Relaxed structures: Y5CS5

Films of Y5CS5 with (100) faces were cut to different thicknesses. Each has the bulk's composition, and bare surfaces. Indices refer to the conventional cell of the ordered crystal (C2/m). The in-plane lattice was held at the bulk's, and all atoms relaxed.

Y5CS5 (C2/m), relaxed in PBEsol:
{"group": "C2/m", "cell": {"a": 12.131, "b": 5.388, "c": 7.575, "beta": 108.6}, "sites": [["C", "2b", 0, 0.5, 0], ["S", "2d", 0, 0.5, 0.5], ["S", "4i", 0.1678, 0, 0.834], ["S", "4i", 0.175, 0, 0.3318], ["Y", "2a", 0, 0, 0], ["Y", "4i", 0.1505, 0.5, 0.8392], ["Y", "4i", 0.1552, 0.5, 0.3154]]}

The (100) surface of Y5CS5 (C2/m), 5.7 Å film, relaxed in r2SCAN:
11
Lattice="5.4494 0 0 0 7.6678 0 0 0 17.0252" pbc="T T F"
S 2.725 3.903 6.422
S 2.725 7.516 6.422
Y 0 3.901 6.823
Y 0 7.518 6.823
S 0 1.876 8.513
C 0 5.709 8.513
Y 2.725 5.709 8.513
Y 0 3.901 10.202
Y 0 7.518 10.202
S 2.725 3.903 10.603
S 2.725 7.516 10.603

The (100) surface of Y5CS5 (C2/m), 5.7 Å film, relaxed in PBEsol:
11
Lattice="5.3883 0 0 0 7.5747 0 0 0 17.0252" pbc="T T F"
S 2.695 3.85 6.44
S 2.694 7.43 6.44
Y 0 3.857 6.835
Y 0 7.424 6.835
S 0 1.853 8.513
C 0 5.64 8.513
Y 2.694 5.64 8.513
Y 0 3.857 10.19
Y 0 7.424 10.19
S 2.695 3.85 10.586
S 2.694 7.43 10.586

The (100) surface of Y5CS5 (C2/m), 11.5 Å film, relaxed in r2SCAN:
22
Lattice="5.4494 0 0 0 7.6678 0 0 0 22.7739" pbc="T T F"
S 2.725 3.873 6.4
S 2.725 7.552 6.396
Y 0 3.903 6.839
Y 0 7.503 6.845
C 0 5.702 8.401
Y 2.725 5.722 8.369
S 0 1.858 8.49
Y 0 3.877 10.283
Y 0 7.523 10.346
S 2.725 3.802 10.424
S 2.725 7.557 10.507
S 0 1.904 12.267
Y 2.725 1.938 12.428
S 0 5.659 12.35
Y 2.725 5.583 12.491
S 2.725 7.603 14.284
Y 0 3.739 14.404
C 2.725 3.759 14.372
Y 2.725 1.958 15.928
Y 2.725 5.558 15.935
S 0 1.909 16.378
S 0 5.588 16.374

The (100) surface of Y5CS5 (C2/m), 11.5 Å film, relaxed in PBEsol:
22
Lattice="5.3883 0 0 0 7.5747 0 0 0 22.7739" pbc="T T F"
S 2.694 3.82 6.459
S 2.694 7.471 6.455
Y 0 3.857 6.889
Y 0 7.416 6.893
C 0 5.637 8.448
Y 2.694 5.655 8.42
S 0 1.838 8.531
Y 0 3.832 10.315
S 2.694 3.74 10.414
Y 0 7.432 10.367
S 2.694 7.48 10.506
S 0 1.866 12.268
Y 2.694 1.914 12.406
S 0 5.606 12.36
Y 2.694 5.514 12.459
S 2.694 7.508 14.243
C 2.694 3.709 14.326
Y 0 3.691 14.354
Y 2.694 1.93 15.881
Y 2.694 5.489 15.885
S 0 1.875 16.319
S 0 5.526 16.315

The (100) surface of Y5CS5 (C2/m), 17.2 Å film, relaxed in r2SCAN:
33
Lattice="5.4494 0 0 0 7.6678 0 0 0 28.5225" pbc="T T F"
S 2.725 3.872 6.363
S 2.725 7.548 6.358
Y 0 3.901 6.799
Y 0 7.503 6.804
Y 2.725 5.72 8.336
S 0 1.859 8.449
C 0 5.701 8.365
Y 0 3.874 10.244
Y 0 7.525 10.302
S 2.725 3.809 10.404
S 2.725 7.543 10.481
S 0 1.891 12.222
S 0 5.674 12.304
Y 2.725 1.951 12.461
Y 2.725 5.568 12.527
Y 0 3.751 14.261
C 2.725 3.751 14.261
S 2.725 7.585 14.261
Y 2.725 1.934 15.996
Y 2.725 5.551 16.061
S 0 1.828 16.219
S 0 5.611 16.301
S 2.725 7.627 18.042
S 2.725 3.694 18.119
Y 0 7.645 18.22
Y 0 3.628 18.278
S 0 5.644 20.074
C 0 1.802 20.158
Y 2.725 1.783 20.187
Y 0 0 21.718
Y 0 3.601 21.724
S 2.725 3.63 22.16
S 2.725 7.622 22.164

The (100) surface of Y5CS5 (C2/m), 17.2 Å film, relaxed in PBEsol:
33
Lattice="5.3883 0 0 0 7.5747 0 0 0 28.5225" pbc="T T F"
S 2.694 3.821 6.461
S 2.694 7.468 6.458
Y 0 3.857 6.888
Y 0 7.416 6.891
C 0 5.636 8.45
Y 2.694 5.653 8.426
S 0 1.841 8.529
Y 0 3.831 10.318
S 2.694 3.749 10.437
Y 0 7.436 10.363
S 2.694 7.467 10.521
S 0 1.855 12.262
S 0 5.625 12.353
Y 2.694 1.924 12.477
Y 2.694 5.504 12.534
Y 0 3.706 14.261
C 2.694 3.706 14.261
S 2.694 7.493 14.261
Y 2.694 1.907 15.988
Y 2.694 5.487 16.046
S 0 1.786 16.17
S 0 5.557 16.261
S 2.694 7.519 18.002
S 2.694 3.663 18.085
Y 0 3.581 18.205
Y 0 7.55 18.159
S 0 5.571 19.994
C 0 1.776 20.073
Y 2.694 1.758 20.097
Y 0 3.554 21.635
Y 0 7.57 21.631
S 2.694 3.591 22.061
S 2.694 7.518 22.065
